Relaxed structures: TiVO4

Films of TiVO4 were cut with (010) or (110) faces. Each has the bulk's composition, and bare surfaces. Indices refer to the conventional cell of the ordered crystal (Pmc21). The in-plane lattice was held at the bulk's, and all atoms relaxed.

TiVO4 (Pmc21), spin-polarized, relaxed in HSE06:
{"group": "Pmc2_1", "cell": {"a": 3.684, "b": 8.908, "c": 5.849}, "sites": [["O", "2a", 0, 0.009, 0.7348], ["O", "2a", 0, 0.3316, 0.5613], ["O", "2b", 0.5, 0.1768, 0.4402], ["O", "2b", 0.5, 0.4888, 0.2722], ["Ti", "2a", 0, 0.1179, 0.4862], ["V", "2b", 0.5, 0.3858, 0.5053]]}

The (010) surface of TiVO4 (Pmc21), 8.7 Å film, spin-polarized, relaxed in HSE06:
12
Lattice="5.8478 0 0 0 3.6819 0 0 0 21.2422" pbc="T T F"
O 4.342 0 6.435
Ti 2.99 0 7.298
O 2.437 1.841 7.693
O 3.371 0 9.169
V 2.894 1.841 9.583
O 1.51 1.841 10.444
O 4.434 1.841 10.798
V 5.818 1.841 11.659
O 0.447 0 12.073
O 5.36 1.841 13.549
Ti 0.066 0 13.944
O 1.418 0 14.808

The (010) surface of TiVO4 (Pmc21), 8.7 Å film, spin-polarized, relaxed in PBEsol:
12
Lattice="5.8303 0 0 0 3.7677 0 0 0 21.2422" pbc="T T F"
O 4.433 0 6.668
Ti 2.987 0 7.403
O 2.488 1.884 7.733
O 3.217 0 9.286
V 2.908 1.884 9.625
O 1.458 1.884 10.499
O 4.373 1.884 10.743
V 5.823 1.884 11.617
O 0.302 0 11.956
O 5.404 1.884 13.51
Ti 0.072 0 13.839
O 1.518 0 14.574

The (010) surface of TiVO4 (Pmc21), 8.7 Å film, spin-polarized, relaxed in r2SCAN:
12
Lattice="5.8087 0 0 0 3.6978 0 0 0 21.2422" pbc="T T F"
O 4.371 0 6.474
Ti 2.981 0 7.303
O 2.426 1.849 7.683
O 3.342 0 9.179
V 2.866 1.849 9.584
O 1.44 1.849 10.418
O 4.344 1.849 10.824
V 5.77 1.849 11.658
O 0.438 0 12.063
O 5.331 1.849 13.56
Ti 0.077 0 13.94
O 1.467 0 14.768

The (110) surface of TiVO4 (Pmc21), 10.4 Å film, spin-polarized, relaxed in HSE06:
36
Lattice="5.8478 0 0 0 9.6434 0 0 0 22.2694" pbc="T T F"
O 0.055 4.028 6.712
O 2.844 8.733 6.65
O 4.278 1.464 7.359
Ti 5.747 2.518 7.595
O 1.269 6.323 7.582
V 2.674 7.281 7.577
O 1.403 1.455 7.753
O 4.227 6.197 7.766
Ti 2.886 0.486 7.965
V 5.615 5.32 8.108
O 5.445 3.607 9.049
O 2.653 8.401 9.024
O 3.337 0.873 9.905
O 0.155 5.73 10.002
O 1.768 3.129 10.757
V 3.293 8.807 10.772
Ti 0.214 4.006 10.883
O 4.766 8.06 10.869
Ti 3.138 2.08 11.386
O 1.843 7.669 11.401
O 4.691 2.956 11.512
V 0.369 6.922 11.498
O 3.079 0.356 12.268
O 0.413 5.212 12.364
O 2.521 2.478 13.22
O 5.577 7.328 13.245
V 2.691 0.765 14.161
Ti 5.809 5.599 14.305
O 4.327 4.63 14.516
O 1.303 9.532 14.503
Ti 2.823 3.568 14.675
V 5.598 8.448 14.693
O 4.193 9.406 14.687
O 1.354 4.622 14.911
O 2.979 2.058 15.558
O 5.768 6.996 15.619

The (110) surface of TiVO4 (Pmc21), 10.4 Å film, spin-polarized, relaxed in PBEsol:
36
Lattice="5.8303 0 0 0 9.4741 0 0 0 22.2694" pbc="T T F"
O 5.827 3.893 6.588
O 2.841 8.467 6.569
O 4.234 1.363 7.338
Ti 5.725 2.393 7.518
O 1.372 1.311 7.611
O 1.333 6.104 7.558
O 4.278 6.066 7.648
V 2.806 7.054 7.552
Ti 2.857 0.379 7.924
V 5.73 5.153 8.005
O 5.58 3.477 8.988
O 2.784 8.112 8.977
O 3.115 0.833 9.883
O 0.082 5.638 9.954
O 1.814 3.19 10.846
V 3.095 8.637 10.821
Ti 0.201 3.956 10.875
O 4.628 7.864 10.973
O 1.712 7.589 11.296
Ti 3.116 2.022 11.395
O 4.729 2.788 11.423
V 0.18 6.816 11.448
O 2.997 0.34 12.316
O 0.2 5.146 12.387
O 2.665 2.502 13.281
O 5.7 7.341 13.292
V 2.815 0.825 14.264
Ti 5.772 5.6 14.345
O 1.363 9.387 14.622
O 4.288 4.668 14.659
V 5.721 8.399 14.718
O 4.248 9.348 14.712
Ti 2.81 3.585 14.751
O 1.319 4.616 14.932
O 2.912 2.085 15.681
O 5.756 6.986 15.701

The (110) surface of TiVO4 (Pmc21), 10.4 Å film, spin-polarized, relaxed in r2SCAN:
36
Lattice="5.8087 0 0 0 9.6719 0 0 0 22.2694" pbc="T T F"
O 2.827 8.723 6.645
O 0.013 4.024 6.669
O 4.192 1.479 7.324
Ti 5.67 2.526 7.585
O 1.245 6.333 7.554
V 2.686 7.289 7.608
O 1.346 1.426 7.75
O 4.174 6.249 7.778
Ti 2.839 0.47 7.963
V 5.609 5.335 8.08
O 2.604 8.388 9.044
O 5.416 3.626 9.05
O 3.313 0.861 9.89
O 0.187 5.759 9.996
O 1.824 3.177 10.737
O 4.796 8.091 10.823
V 3.285 8.824 10.787
Ti 0.252 4.03 10.881
Ti 3.156 2.074 11.388
O 1.892 7.684 11.446
O 4.729 2.927 11.532
V 0.38 6.951 11.483
O 3.091 0.344 12.274
O 0.409 5.242 12.38
O 2.511 2.477 13.219
O 5.509 7.387 13.225
V 2.704 0.768 14.19
Ti 5.743 5.634 14.307
O 4.251 4.677 14.519
O 1.27 9.527 14.491
Ti 2.766 3.578 14.685
V 5.59 8.486 14.662
O 4.149 9.442 14.716
O 1.288 4.624 14.945
O 2.918 2.08 15.6
O 5.731 7.053 15.625
